Relaxed structures: NbMo3Se6Te2

In NbMo3Se6Te2, one Se atom in 12 (site 1 of 6) was replaced by P, Cl or Sb. All runs used one cell of 24 atoms, in which the atoms and the lattice relaxed.

NbMo3Se6Te2 (P1), relaxed in r2SCAN+D3(BJ):
24
Lattice="-0.0001 6.7256 0 1.2052 3.3628 -5.7484 -13.7512 1.6817 0.0442" pbc="T T T"
Se -7.482 6.726 -5.622
Se -7.483 10.089 -5.622
Se -0.618 5.044 -5.153
Se -0.618 8.407 -5.153
Nb -2.442 3.362 -4.572
Nb -2.442 6.725 -4.572
Mo -9.476 6.726 -4.045
Mo -9.477 10.089 -4.045
Se -11.275 5.045 -3.427
Se -11.276 8.408 -3.427
Se -4.437 3.362 -2.929
Se -4.437 6.725 -2.929
Se -8.075 5.045 -2.757
Se -8.075 8.408 -2.757
Te -1.028 3.362 -2.213
Te -1.028 6.725 -2.213
Mo -3.09 1.681 -1.604
Mo -3.09 5.044 -1.604
Mo -10.076 5.045 -1.177
Mo -10.076 8.408 -1.177
Se -11.871 3.363 -0.543
Se -11.871 6.726 -0.543
Te -5.405 1.681 -0.184
Te -5.405 5.044 -0.184

NbMo3Se6Te2 (started in P1), relaxed in rVV10 (doubtful: it relaxed to a cell whose proportions differ from the given one's by over 8%):
{"group": "Cm", "cell": {"a": 27.757, "b": 3.418, "c": 5.97, "beta": 102.14}, "sites": [["Mo", "2a", 0.1245, 0.5, 0.2913], ["Mo", "2a", 0.1245, 0, 0.79], ["Mo", "2a", 0.3752, 0, 0.7168], ["Nb", "2a", 0.3762, 0.5, 0.2036], ["Se", "2a", 0.0631, 0, 0.397], ["Se", "2a", 0.0635, 0.5, 0.8989], ["Se", "2a", 0.1856, 0.5, 0.0186], ["Se", "2a", 0.1859, 0, 0.5168], ["Se", "2a", 0.3154, 0.5, 0.4858], ["Se", "2a", 0.4386, 0, 0.1025], ["Te", "2a", 0.3014, 0, 0.9641], ["Te", "2a", 0.4464, 0.5, 0.6146]]}

P substituting for Se (site 1 of 6) in NbMo3Se6Te2 (P1), 1 in 12, relaxed in r2SCAN+D3(BJ):
24
Lattice="0.0051 6.7361 0.0012 1.1771 3.3679 -5.7608 -13.5322 1.6739 0.0177" pbc="T T T"
Se -7.402 6.72 -5.657
Se -7.399 10.112 -5.657
Se -0.494 5.038 -5.167
Se -0.619 8.415 -5.216
Nb -2.39 3.443 -4.6
Nb -2.377 6.645 -4.601
Mo -9.382 6.711 -4.047
Mo -9.382 10.125 -4.048
P -11.002 5.052 -3.385
Se -11.159 8.419 -3.434
Se -4.368 3.337 -2.946
Se -4.356 6.753 -2.942
Se -7.94 5.048 -2.772
Se -7.983 8.418 -2.77
Te -0.941 3.342 -2.262
Te -0.96 6.745 -2.243
Mo -2.998 5.035 -1.705
Mo -2.999 1.684 -1.578
Mo -9.957 5.049 -1.208
Mo -9.971 8.417 -1.189
Se -11.745 3.371 -0.538
Se -11.744 6.73 -0.54
Te -5.373 1.681 -0.192
Te -5.259 5.045 -0.204

P substituting for Se (site 1 of 6) in NbMo3Se6Te2 (P1), 1 in 12, relaxed in rVV10 (doubtful: it relaxed to a cell whose proportions differ from the given one's by over 8%):
24
Lattice="0.0028 6.8449 -0.0013 1.1871 3.4241 -5.8568 -13.6716 1.7057 0.0151" pbc="T T T"
Se -7.461 6.832 -5.741
Se -7.461 10.28 -5.742
Se -0.537 5.118 -5.289
Se -0.587 8.562 -5.305
Nb -2.392 6.805 -4.744
Nb -2.442 3.447 -4.64
Mo -9.477 6.82 -4.103
Mo -9.476 10.292 -4.103
Se -11.286 8.557 -3.482
P -11.112 5.134 -3.426
Se -4.479 3.411 -3.016
Se -4.386 6.851 -3.009
Se -7.999 5.133 -2.808
Se -8.045 8.555 -2.809
Te -0.909 3.414 -2.312
Te -0.994 6.846 -2.311
Mo -3.041 1.769 -1.656
Mo -3.042 5.071 -1.702
Mo -10.054 5.132 -1.219
Mo -10.069 8.555 -1.201
Se -11.875 3.426 -0.535
Se -11.875 6.841 -0.536
Te -5.413 1.707 -0.212
Te -5.37 5.138 -0.212

P substituting for Se (site 1 of 6) in NbMo3Se6Te2 (P1), 1 in 12, relaxed in HSE06+D3(BJ):
24
Lattice="0.0069 6.5325 0.001 1.1614 3.2666 -5.6356 -13.0391 1.6193 0.0785" pbc="T T T"
Se -7.049 6.518 -5.473
Se -7.046 9.802 -5.473
Se -0.475 8.159 -5.069
Se -0.365 4.877 -5.011
Nb -2.268 3.332 -4.466
Nb -2.249 6.442 -4.47
Mo -9.034 6.509 -3.919
Mo -9.034 9.818 -3.922
P -10.683 4.901 -3.281
Se -10.807 8.165 -3.328
Se -4.261 3.235 -2.877
Se -4.244 6.546 -2.873
Se -7.586 4.894 -2.666
Se -7.617 8.163 -2.665
Te -0.815 3.234 -2.188
Te -0.84 6.543 -2.16
Mo -2.866 4.88 -1.66
Mo -2.878 1.632 -1.525
Mo -9.594 4.895 -1.143
Mo -9.601 8.161 -1.125
Se -11.377 3.267 -0.492
Se -11.378 6.525 -0.497
Te -5.245 1.631 -0.181
Te -5.138 4.89 -0.211

Cl substituting for Se (site 1 of 6) in NbMo3Se6Te2 (P1), 1 in 12, relaxed in r2SCAN+D3(BJ):
24
Lattice="0.0001 6.723 0.0002 1.2011 3.3613 -5.7488 -13.6188 1.6804 0.062" pbc="T T T"
Se -7.392 6.737 -5.587
Se -7.392 10.07 -5.587
Se -0.589 5.041 -5.168
Se -0.593 8.403 -5.169
Nb -2.417 3.363 -4.552
Nb -2.412 6.719 -4.558
Mo -9.394 6.737 -4.033
Mo -9.394 10.071 -4.033
Cl -11.116 5.042 -3.384
Se -11.189 8.404 -3.397
Se -4.422 3.36 -2.94
Se -4.414 6.723 -2.938
Se -7.98 8.404 -2.752
Se -8 5.042 -2.735
Te -0.984 3.36 -2.219
Te -0.993 6.724 -2.216
Mo -3.05 1.686 -1.635
Mo -3.048 5.036 -1.639
Mo -9.993 5.043 -1.131
Mo -9.975 8.404 -1.148
Se -11.784 3.357 -0.521
Se -11.784 6.728 -0.521
Te -5.351 1.68 -0.188
Te -5.344 5.041 -0.189

Cl substituting for Se (site 1 of 6) in NbMo3Se6Te2 (P1), 1 in 12, relaxed in rVV10 (doubtful: it relaxed to a cell whose proportions differ from the given one's by over 8%):
24
Lattice="0 6.8376 -0.0001 1.2194 3.4189 -5.8396 -13.7524 1.7094 0.0786" pbc="T T T"
Se -7.441 6.852 -5.655
Se -7.441 10.242 -5.655
Se -0.579 5.128 -5.251
Se -0.58 8.547 -5.252
Nb -2.436 3.42 -4.627
Nb -2.432 6.836 -4.632
Mo -9.481 6.852 -4.078
Mo -9.481 10.242 -4.078
Cl -11.233 5.128 -3.421
Se -11.31 8.547 -3.435
Se -4.479 3.418 -2.992
Se -4.471 6.838 -2.99
Se -8.057 5.128 -2.76
Se -8.036 8.547 -2.776
Te -0.977 3.418 -2.257
Te -0.987 6.838 -2.254
Mo -3.081 1.715 -1.666
Mo -3.079 5.122 -1.668
Mo -10.088 5.128 -1.131
Mo -10.069 8.547 -1.149
Se -11.914 3.415 -0.512
Se -11.914 6.842 -0.512
Te -5.417 1.709 -0.19
Te -5.412 5.128 -0.191

Cl substituting for Se (site 1 of 6) in NbMo3Se6Te2 (P1), 1 in 12, relaxed in HSE06+D3(BJ):
24
Lattice="0.0002 6.5176 -0.0002 1.1756 3.259 -5.6141 -13.1016 1.6291 0.108" pbc="T T T"
Se -7.021 6.532 -5.403
Se -7.021 9.762 -5.403
Se -0.469 4.887 -5.022
Se -0.478 8.148 -5.026
Nb -2.309 3.266 -4.415
Nb -2.304 6.511 -4.421
Mo -9.025 6.519 -3.895
Mo -9.025 9.775 -3.895
Cl -10.73 4.888 -3.273
Se -10.827 8.147 -3.294
Se -4.328 3.258 -2.876
Se -4.321 6.519 -2.876
Se -7.596 4.888 -2.624
Se -7.589 8.147 -2.646
Te -0.873 3.257 -2.142
Te -0.881 6.519 -2.139
Mo -2.939 1.633 -1.594
Mo -2.936 4.884 -1.605
Mo -9.601 4.888 -1.084
Mo -9.588 8.147 -1.091
Se -11.404 3.253 -0.481
Se -11.404 6.523 -0.481
Te -5.227 1.63 -0.195
Te -5.214 4.888 -0.196

Sb substituting for Se (site 1 of 6) in NbMo3Se6Te2 (P1), 1 in 12, relaxed in r2SCAN+D3(BJ):
24
Lattice="0.0024 6.7926 0.0001 1.2512 3.3966 -5.7769 -13.5985 1.6933 0.1839" pbc="T T T"
Se -7.294 6.777 -5.575
Se -7.293 10.203 -5.573
Se -0.632 5.083 -5.127
Se -0.506 8.498 -5.081
Nb -2.395 3.311 -4.519
Nb -2.384 6.871 -4.526
Mo -9.282 6.823 -4.001
Mo -9.28 10.157 -3.998
Sb -11.326 5.094 -3.429
Se -11.089 8.49 -3.372
Se -4.382 3.416 -2.875
Se -4.377 6.764 -2.883
Se -7.975 5.094 -2.699
Se -7.912 8.489 -2.668
Te -0.996 3.409 -2.145
Te -0.99 6.77 -2.147
Mo -3.036 1.688 -1.626
Mo -3.039 5.093 -1.499
Mo -9.916 5.094 -1.071
Mo -9.923 8.489 -1.107
Se -11.702 3.4 -0.475
Se -11.701 6.788 -0.47
Te -5.298 1.695 -0.127
Te -5.411 5.093 -0.12

Sb substituting for Se (site 1 of 6) in NbMo3Se6Te2 (P1), 1 in 12, relaxed in rVV10 (doubtful: it relaxed to a cell whose proportions differ from the given one's by over 8%):
24
Lattice="0.0051 6.9013 0.0011 1.2847 3.4507 -5.8677 -13.7934 1.715 0.2202" pbc="T T T"
Se -7.365 6.884 -5.636
Se -7.362 10.362 -5.633
Se -0.63 5.159 -5.189
Se -0.509 8.627 -5.146
Nb -2.426 3.363 -4.57
Nb -2.416 6.97 -4.575
Mo -9.394 6.93 -4.041
Mo -9.39 10.32 -4.038
Sb -11.485 5.177 -3.472
Se -11.236 8.626 -3.408
Se -4.456 3.465 -2.914
Se -4.452 6.872 -2.922
Se -8.061 5.174 -2.718
Se -7.995 8.623 -2.686
Te -1.003 3.456 -2.157
Te -0.991 6.877 -2.162
Mo -3.086 1.709 -1.638
Mo -3.086 5.173 -1.521
Mo -10.042 5.175 -1.07
Mo -10.048 8.623 -1.105
Se -11.864 3.453 -0.467
Se -11.861 6.896 -0.462
Te -5.391 1.718 -0.116
Te -5.494 5.171 -0.112

Sb substituting for Se (site 1 of 6) in NbMo3Se6Te2 (P1), 1 in 12, relaxed in HSE06+D3(BJ):
24
Lattice="0.0021 6.6246 0.0003 1.2133 3.3124 -5.6462 -13.0317 1.6517 0.2133" pbc="T T T"
Se -6.914 6.609 -5.409
Se -6.913 9.951 -5.406
Se -0.505 4.955 -5.004
Se -0.379 8.295 -4.949
Nb -2.281 3.23 -4.416
Nb -2.262 6.704 -4.426
Mo -8.891 6.654 -3.878
Mo -8.887 9.906 -3.872
Sb -10.918 4.968 -3.325
Se -10.696 8.28 -3.274
Se -4.268 3.332 -2.814
Se -4.259 6.595 -2.825
Se -7.563 4.969 -2.601
Se -7.504 8.277 -2.573
Te -0.883 3.328 -2.091
Te -0.872 6.597 -2.093
Mo -2.903 1.643 -1.591
Mo -2.913 4.967 -1.455
Mo -9.507 8.278 -1.055
Mo -9.501 4.969 -1.018
Se -11.285 3.319 -0.44
Se -11.283 6.617 -0.43
Te -5.145 1.654 -0.13
Te -5.264 4.966 -0.117
